Relaxed structures: In2Ga3As4Sb

Films of In2Ga3As4Sb with (11-20) faces were cut to different thicknesses. Each has the bulk's composition, and bare surfaces. Indices refer to the conventional cell of the ordered crystal (R3m). The in-plane lattice was held at the bulk's, and all atoms relaxed.

In2Ga3As4Sb (R3m), relaxed in r2SCAN (VASP):
{"group": "R3m", "cell": {"a": 4.202, "c": 51.53}, "sites": [["As", "3a", 0, 0, 0.3464], ["As", "3a", 0, 0, 0.5553], ["As", "3a", 0, 0, 0.7495], ["As", "3a", 0, 0, 0.9507], ["Ga", "3a", 0, 0, 0.6029], ["Ga", "3a", 0, 0, 0.7969], ["Ga", "3a", 0, 0, 0.9985], ["In", "3a", 0, 0, 0.2035], ["In", "3a", 0, 0, 0.3977], ["Sb", "3a", 0, 0, 0.1486]]}

In2Ga3As4Sb (R3m), relaxed in PBEsol (VASP):
{"group": "R3m", "cell": {"a": 4.194, "c": 51.371}, "sites": [["As", "3a", 0, 0, 0.0493], ["As", "3a", 0, 0, 0.2506], ["As", "3a", 0, 0, 0.4447], ["As", "3a", 0, 0, 0.6538], ["Ga", "3a", 0, 0, 0.0014], ["Ga", "3a", 0, 0, 0.2032], ["Ga", "3a", 0, 0, 0.3969], ["In", "3a", 0, 0, 0.6025], ["In", "3a", 0, 0, 0.7964], ["Sb", "3a", 0, 0, 0.8512]]}

The (11-20) surface of In2Ga3As4Sb (R3m), 4.2 Å film, relaxed in r2SCAN (VASP):
20
Lattice="17.3481 0.0026 0 -1.0191 7.2071 0 0 0 15.097" pbc="T T F"
Sb 7.192 4.493 6.079
As 11.555 0.391 6.181
As 4.309 1.552 6.155
As 14.426 3.15 6.43
As 0.037 5.829 6.41
Ga 13.664 0.975 7.226
Ga 6.403 2.219 7.194
In 9.659 5.342 7.188
Ga 16.605 3.713 7.327
In 2.388 6.582 7.303
Ga 17.114 0.11 7.769
In 2.898 2.978 7.794
In 10.168 1.738 7.909
Ga 13.154 4.579 7.871
Ga 5.893 5.823 7.903
As 0.547 2.226 8.687
As 13.917 6.753 8.667
As 11.045 3.995 8.916
As 3.799 5.156 8.942
Sb 7.701 0.889 9.018

The (11-20) surface of In2Ga3As4Sb (R3m), 4.2 Å film, relaxed in PBEsol (VASP):
20
Lattice="17.2937 0 0 -1.0169 7.192 0 0 0 15.097" pbc="T T F"
Sb 7.181 4.467 6.077
As 11.521 0.375 6.17
As 4.293 1.562 6.153
As 14.381 3.138 6.405
As 0.034 5.821 6.387
Ga 13.622 0.969 7.234
Ga 6.381 2.217 7.218
In 9.626 5.325 7.206
Ga 16.55 3.708 7.332
In 2.371 6.58 7.305
Ga 17.059 0.112 7.765
In 2.88 2.984 7.792
In 10.135 1.729 7.891
Ga 13.114 4.565 7.863
Ga 5.872 5.813 7.879
As 0.542 2.225 8.71
As 13.872 6.734 8.692
As 11.013 3.971 8.927
As 3.785 5.158 8.944
Sb 7.69 0.871 9.02

The (11-20) surface of In2Ga3As4Sb (R3m), 6.3 Å film, relaxed in r2SCAN (VASP):
30
Lattice="17.3481 0.0026 0 -1.0191 7.2071 0 0 0 17.1939" pbc="T T F"
Sb 7.016 4.719 6.128
As 11.495 0.484 6.185
As 4.049 1.826 6.183
As 14.318 3.238 6.403
As -0.213 6.053 6.39
Ga 6.345 2.268 6.806
In 9.723 5.254 6.776
In 2.317 6.602 6.83
Ga 13.74 0.925 6.968
Ga 16.609 3.75 7.006
Sb 7.738 0.899 8.597
In 10.585 1.29 8.597
As 0.515 2.316 8.597
In 3.177 2.663 8.597
As 11.071 3.894 8.597
Ga 13.533 4.193 8.597
As 3.739 5.247 8.597
Ga 6.218 5.483 8.597
As 13.922 6.707 8.597
Ga -0.953 7.013 8.597
Ga 13.74 0.925 10.226
Ga 16.609 3.75 10.188
Ga 6.345 2.268 10.388
In 9.723 5.254 10.418
In 2.317 6.602 10.364
As 14.318 3.238 10.791
As -0.213 6.053 10.804
As 11.495 0.484 11.009
As 4.049 1.826 11.011
Sb 7.016 4.719 11.066

The (11-20) surface of In2Ga3As4Sb (R3m), 6.3 Å film, relaxed in PBEsol (VASP):
30
Lattice="17.2937 0 0 -1.0169 7.192 0 0 0 17.1939" pbc="T T F"
Sb 6.992 4.703 6.134
As 11.446 0.489 6.178
As 4.039 1.835 6.185
As 14.26 3.239 6.393
As -0.223 6.05 6.384
Ga 6.336 2.256 6.835
In 9.684 5.249 6.798
In 2.301 6.602 6.851
Ga 13.688 0.927 6.983
Ga 16.55 3.745 7.023
Sb 7.735 0.867 8.597
In 10.57 1.27 8.597
As 0.519 2.305 8.597
In 3.178 2.65 8.597
As 11.042 3.878 8.597
Ga 13.507 4.172 8.597
As 3.73 5.234 8.597
Ga 6.211 5.438 8.597
As 13.878 6.686 8.597
Ga -0.942 6.99 8.597
Ga 13.688 0.927 10.211
Ga 16.55 3.745 10.171
In 2.301 6.602 10.342
Ga 6.336 2.256 10.359
In 9.684 5.249 10.396
As 14.26 3.239 10.801
As -0.223 6.05 10.81
As 11.446 0.489 11.016
As 4.039 1.835 11.009
Sb 6.992 4.703 11.06

The (11-20) surface of In2Ga3As4Sb (R3m), 8.4 Å film, relaxed in r2SCAN (VASP):
40
Lattice="17.3481 0.0026 0 -1.0191 7.2071 0 0 0 19.2909" pbc="T T F"
Sb 7.017 4.72 6.029
As 11.536 0.476 6.125
As 4.04 1.81 6.094
As -0.224 6.044 6.442
As 14.314 3.241 6.466
Ga 6.291 2.325 6.844
In 9.668 5.317 6.866
In 2.277 6.658 6.959
Ga 13.708 0.95 7.095
Ga 16.569 3.778 7.17
In 10.477 1.391 8.384
In 3.116 2.736 8.409
Ga 6.137 5.585 8.402
Ga 13.442 4.27 8.544
Ga 16.343 7.082 8.549
Sb 7.672 0.967 8.617
As 0.486 2.353 8.682
As 11 3.957 8.657
As 3.7 5.287 8.656
As 13.886 6.753 8.689
As 11.51 0.354 10.634
As 4.209 1.684 10.635
As 14.396 3.15 10.602
As -0.023 5.956 10.609
Ga 13.952 0.666 10.747
Ga 16.852 3.478 10.742
Sb 7.163 4.571 10.674
Ga 6.647 1.982 10.889
In 9.967 4.995 10.907
In 2.606 6.339 10.881
Ga 17.078 0.174 12.121
Ga 13.199 4.554 12.196
In 2.786 3.054 12.332
In 10.177 1.713 12.424
Ga 5.781 5.929 12.447
As 0.286 2.44 12.848
As 13.805 6.845 12.825
As 11.027 4.08 13.166
As 3.531 5.414 13.197
Sb 7.526 1.117 13.262

The (11-20) surface of In2Ga3As4Sb (R3m), 8.4 Å film, relaxed in PBEsol (VASP):
40
Lattice="17.2937 0 0 -1.0169 7.192 0 0 0 19.2909" pbc="T T F"
Sb 6.997 4.704 6.03
As 11.492 0.478 6.12
As 4.026 1.812 6.094
As -0.229 6.036 6.441
As 14.265 3.232 6.454
Ga 6.27 2.323 6.877
In 9.624 5.317 6.899
In 2.259 6.659 6.993
Ga 13.66 0.947 7.111
Ga 16.514 3.771 7.19
In 10.446 1.384 8.381
In 3.111 2.732 8.408
Ga 6.127 5.562 8.395
Ga 13.404 4.25 8.54
Sb 7.655 0.955 8.634
Ga -0.999 7.059 8.556
As 0.491 2.341 8.69
As 10.963 3.945 8.668
As 3.693 5.278 8.669
As 13.842 6.729 8.7
As 11.472 0.349 10.623
As 4.201 1.682 10.622
As 14.35 3.133 10.591
As -0.017 5.937 10.601
Ga -0.49 3.463 10.735
Sb 7.147 4.551 10.657
Ga 13.913 0.654 10.751
Ga 6.636 1.966 10.896
In 9.937 4.98 10.91
In 2.603 6.328 10.883
Ga 17.023 0.175 12.101
Ga 13.151 4.543 12.18
In 2.768 3.063 12.298
In 10.132 1.721 12.392
Ga 5.762 5.919 12.414
As 13.756 6.828 12.837
As 0.279 2.44 12.85
As 10.984 4.074 13.171
As 3.518 5.408 13.197
Sb 7.505 1.108 13.261
